Relaxed structures: Cu2InBi2Se2O4

In Cu2InBi2Se2O4, one Bi atom in 8 was replaced by Fe, Sn or W. All runs used one cell of 44 atoms, in which the atoms and the lattice relaxed.

Cu2InBi2Se2O4 (I4/mmm), relaxed in r2SCAN+rVV10:
{"group": "I4/mmm", "cell": {"a": 3.801, "c": 24.593}, "sites": [["Bi", "4e", 0, 0, 0.4003], ["Cu", "4d", 0, 0.5, 0.25], ["In", "2a", 0, 0, 0], ["O", "8g", 0, 0.5, 0.0534], ["Se", "4e", 0, 0, 0.188]]}

Fe substituting for Bi in Cu2InBi2Se2O4 (I4/mmm), 1 in 8, spin-polarized, relaxed in r2SCAN+rVV10:
44
Lattice="-7.5629 0.0001 -0.0003 -0.0001 7.5629 0.0003 1.8903 1.8903 -12.2376" pbc="T T T"
O -0.001 1.9 -10.973
O 0 5.663 -10.974
O -5.663 7.562 -10.973
O -1.9 7.563 -10.974
O -3.781 1.898 -10.934
O -5.665 3.782 -10.934
O -1.898 3.781 -10.934
O -3.782 5.665 -10.934
Bi -3.782 3.781 -9.772
Bi 0 3.781 -9.796
Bi -3.782 7.563 -9.796
Bi 0 7.563 -9.825
Se -5.679 1.884 -7.667
Se -1.888 1.884 -7.651
Se -5.679 5.675 -7.651
Se -1.889 5.674 -7.648
Cu -3.79 1.887 -6.119
Cu 0.004 1.887 -6.11
Cu -5.676 3.773 -6.119
Cu -1.892 3.775 -6.116
Cu -3.788 5.671 -6.116
Cu 0.001 5.671 -6.11
Cu -5.676 7.567 -6.11
Cu -1.892 7.564 -6.11
Se -3.783 3.78 -4.591
Se -0.004 3.781 -4.585
Se -3.782 7.559 -4.585
Se -0.005 7.558 -4.58
Bi -5.67 1.893 -2.483
Bi -1.889 1.893 -2.523
Bi -5.67 5.674 -2.523
Fe -1.888 5.675 -1.645
O -1.889 3.856 -1.386
O -3.707 5.674 -1.386
O -0.07 5.674 -1.384
O -1.889 7.493 -1.384
O -3.754 1.893 -1.325
O -0.024 1.893 -1.325
O -5.67 3.809 -1.325
O -5.67 7.539 -1.325
In -7.548 0.015 -0.014
In -3.793 0.015 -0.014
In -7.548 3.77 -0.014
In -3.792 3.771 -0.013

Fe substituting for Bi in Cu2InBi2Se2O4 (I4/mmm), 1 in 8, spin-polarized, relaxed in rVV10:
44
Lattice="-7.7107 0 -0.0009 0 7.7107 0.0009 1.9262 1.9262 -12.4873" pbc="T T T"
O -3.856 1.935 -11.157
O -0.001 1.938 -11.204
O -5.776 3.855 -11.157
O -1.937 3.854 -11.156
O -3.857 5.774 -11.156
O -0.001 5.771 -11.204
O -5.773 7.709 -11.204
O -1.94 7.71 -11.204
Bi -3.857 3.854 -9.973
Bi -0.001 3.854 -10.001
Bi -3.857 7.71 -10.001
Bi -0.001 7.71 -10.035
Se -5.792 1.919 -7.84
Se -1.923 1.92 -7.812
Se -5.791 5.788 -7.812
Se -1.924 5.787 -7.809
Cu -3.866 1.924 -6.243
Cu 0.007 1.924 -6.23
Cu -5.786 3.845 -6.243
Cu -1.928 3.85 -6.235
Cu -3.861 5.783 -6.235
Cu 0.001 5.783 -6.225
Cu -5.786 7.717 -6.23
Cu -1.928 7.712 -6.225
Se -3.86 3.851 -4.672
Se 0 3.852 -4.663
Se -3.858 7.711 -4.663
Se -0.001 7.71 -4.655
Bi -1.927 1.929 -2.572
Bi -5.782 5.784 -2.572
Bi -5.782 1.929 -2.528
Fe -1.927 5.784 -1.687
O -1.927 3.946 -1.425
O -3.765 5.784 -1.425
O -0.089 5.784 -1.423
O -1.927 7.622 -1.423
O -3.824 1.929 -1.349
O -0.03 1.929 -1.349
O -5.782 3.886 -1.349
O -5.782 7.681 -1.349
In -7.696 0.015 -0.014
In -3.869 0.015 -0.014
In -7.696 3.842 -0.014
In -3.869 3.842 -0.013

Sn substituting for Bi in Cu2InBi2Se2O4 (I4/mmm), 1 in 8, relaxed in r2SCAN+rVV10:
44
Lattice="-7.5867 -0.0001 -0.004 0.0001 7.5867 0.004 1.8902 1.8902 -12.2491" pbc="T T T"
O -3.8 1.889 -10.957
O -0.005 1.89 -10.955
O -5.697 3.787 -10.957
O -5.697 7.581 -10.955
O -1.901 3.787 -10.948
O -3.799 5.685 -10.948
O -0.006 5.685 -10.945
O -1.902 7.581 -10.945
Bi -3.801 3.786 -9.818
Bi -0.006 3.786 -9.813
Bi -3.801 7.58 -9.813
Bi -0.006 7.581 -9.811
Se -1.898 5.688 -7.665
Se -5.693 1.894 -7.552
Se -1.899 1.895 -7.641
Se -5.692 5.688 -7.641
Cu -3.766 1.894 -6.07
Cu -0.034 1.895 -6.069
Cu -5.692 3.821 -6.07
Cu -1.899 3.785 -6.14
Cu -3.801 5.688 -6.14
Cu 0.003 5.688 -6.14
Cu -5.692 7.553 -6.069
Cu -1.899 7.59 -6.14
Se -3.758 3.828 -4.57
Se -0.04 3.828 -4.568
Se -3.759 7.546 -4.568
Se -0.04 7.547 -4.567
Bi -5.69 1.897 -2.469
Bi -1.898 1.897 -2.472
Bi -5.69 5.689 -2.472
Sn -1.898 5.689 -2.341
O -3.792 1.895 -1.326
O -0.004 1.896 -1.33
O -5.691 3.795 -1.326
O -1.898 3.81 -1.333
O -3.776 5.689 -1.333
O -0.019 5.689 -1.337
O -5.691 7.583 -1.33
O -1.898 7.567 -1.337
In -3.79 3.796 -0.023
In -0.004 3.797 -0.023
In -3.79 7.582 -0.023
In -0.004 7.582 -0.024

Sn substituting for Bi in Cu2InBi2Se2O4 (I4/mmm), 1 in 8, relaxed in rVV10:
44
Lattice="-7.7384 0 -0.0007 0 7.7384 0.0007 1.9334 1.9334 -12.5957" pbc="T T T"
O -3.871 1.93 -11.268
O -5.809 3.868 -11.268
O -1.932 3.868 -11.266
O -3.871 5.806 -11.266
O -0.001 1.929 -11.246
O -0.001 5.807 -11.244
O -5.809 7.738 -11.246
O -1.932 7.738 -11.244
Bi -3.871 3.867 -10.121
Bi -0.001 3.867 -10.105
Bi -3.871 7.738 -10.105
Bi -0.001 7.738 -10.091
Se -1.937 1.936 -7.867
Se -5.802 5.801 -7.867
Se -1.937 5.801 -7.876
Se -5.803 1.936 -7.822
Cu -3.85 1.934 -6.274
Cu -0.021 1.934 -6.276
Cu -5.804 3.888 -6.274
Cu -1.935 3.863 -6.309
Cu -3.875 5.803 -6.309
Cu 0.005 5.803 -6.312
Cu -5.804 7.718 -6.276
Cu -1.935 7.743 -6.312
Se -3.855 3.883 -4.728
Se -0.015 3.883 -4.73
Se -3.855 7.723 -4.73
Se -0.015 7.723 -4.731
Bi -5.803 1.935 -2.51
Bi -1.935 1.935 -2.492
Bi -5.803 5.804 -2.492
Sn -1.935 5.804 -2.42
O -3.874 1.935 -1.353
O 0.005 1.935 -1.354
O -5.804 3.864 -1.353
O -5.804 7.743 -1.354
O -1.935 3.874 -1.336
O -3.865 5.804 -1.336
O -0.005 5.804 -1.337
O -1.935 7.734 -1.337
In -3.86 3.878 -0.018
In -0.009 3.879 -0.019
In -3.86 7.729 -0.019
In -0.009 7.729 -0.019

W substituting for Bi in Cu2InBi2Se2O4 (I4/mmm), 1 in 8, relaxed in r2SCAN+rVV10:
44
Lattice="-7.6485 0.0112 -0.1695 -0.0112 7.6485 0.1695 1.6418 1.6418 -11.952" pbc="T T T"
In -5.811 1.848 -11.89
In -2.156 1.848 -11.894
In -5.812 5.503 -11.894
O -0.157 5.563 -10.819
O -2.096 7.503 -10.819
O -0.139 1.817 -10.712
O -5.843 7.521 -10.712
O -3.957 1.827 -10.639
O -5.833 3.703 -10.639
O -2.084 3.699 -10.609
O -3.961 5.575 -10.609
Bi -0.184 3.68 -9.458
Bi -3.98 7.476 -9.458
Bi -0.208 7.451 -9.526
Bi -3.961 3.699 -9.401
Se -5.943 1.716 -7.744
Se -2.068 1.634 -7.584
Se -6.025 5.592 -7.584
Se -2.114 5.546 -7.45
Cu -4.02 1.835 -6.157
Cu -5.824 3.639 -6.157
Cu -0.193 1.732 -6.134
Cu -5.927 7.466 -6.134
Cu -2.041 3.572 -5.991
Cu -4.088 5.618 -5.991
Cu -0.221 5.45 -5.873
Cu -2.21 7.438 -5.873
Se -3.994 3.666 -4.514
Se -0.08 3.363 -4.434
Se -4.297 7.579 -4.434
Se -0.819 6.841 -3.969
Bi -5.703 1.956 -2.493
Bi -1.86 1.972 -2.535
Bi -5.688 5.8 -2.535
W -1.837 5.823 -2.002
O -2.02 3.942 -1.65
O -3.717 5.64 -1.65
O -3.807 1.929 -1.29
O -5.73 3.853 -1.29
O -0.126 1.894 -1.167
O -0.215 5.593 -1.168
O -2.067 7.445 -1.168
O -5.765 7.534 -1.167
In -3.806 3.853 -0.017

W substituting for Bi in Cu2InBi2Se2O4 (I4/mmm), 1 in 8, relaxed in rVV10:
44
Lattice="-7.8104 0.0031 -0.1983 -0.0031 7.8104 0.1983 1.6395 1.6395 -12.2371" pbc="T T T"
In -5.949 1.865 -12.18
In -2.218 1.869 -12.175
In -5.944 5.595 -12.175
O -0.182 5.65 -11.086
O -2.163 7.632 -11.086
O -0.162 1.834 -10.968
O -5.98 7.651 -10.968
O -4.057 1.84 -10.901
O -5.973 3.756 -10.901
O -2.151 3.75 -10.85
O -4.064 5.663 -10.85
Bi -0.236 7.577 -9.76
Bi -0.207 3.732 -9.687
Bi -4.082 7.607 -9.687
Bi -4.065 3.748 -9.627
Se -6.099 1.714 -7.979
Se -2.128 1.604 -7.795
Se -6.21 5.686 -7.795
Se -2.197 5.616 -7.605
Cu -4.123 1.865 -6.358
Cu -5.949 3.69 -6.358
Cu -0.228 1.717 -6.302
Cu -6.097 7.586 -6.302
Cu -2.094 3.587 -6.123
Cu -4.226 5.72 -6.123
Cu -0.248 5.465 -5.997
Cu -2.349 7.565 -5.997
Se -4.11 3.704 -4.653
Se -0.073 3.332 -4.546
Se -4.481 7.741 -4.546
Se -0.923 6.891 -4.055
Bi -1.868 2.002 -2.557
Bi -5.811 5.945 -2.557
Bi -5.798 2.016 -2.542
W -1.869 5.945 -2.008
O -2.048 4.038 -1.73
O -3.776 5.765 -1.73
O -3.863 1.985 -1.303
O -5.829 3.951 -1.303
O -0.107 1.947 -1.174
O -0.211 5.71 -1.166
O -2.103 7.602 -1.166
O -5.867 7.706 -1.174
In -3.879 3.934 -0.004
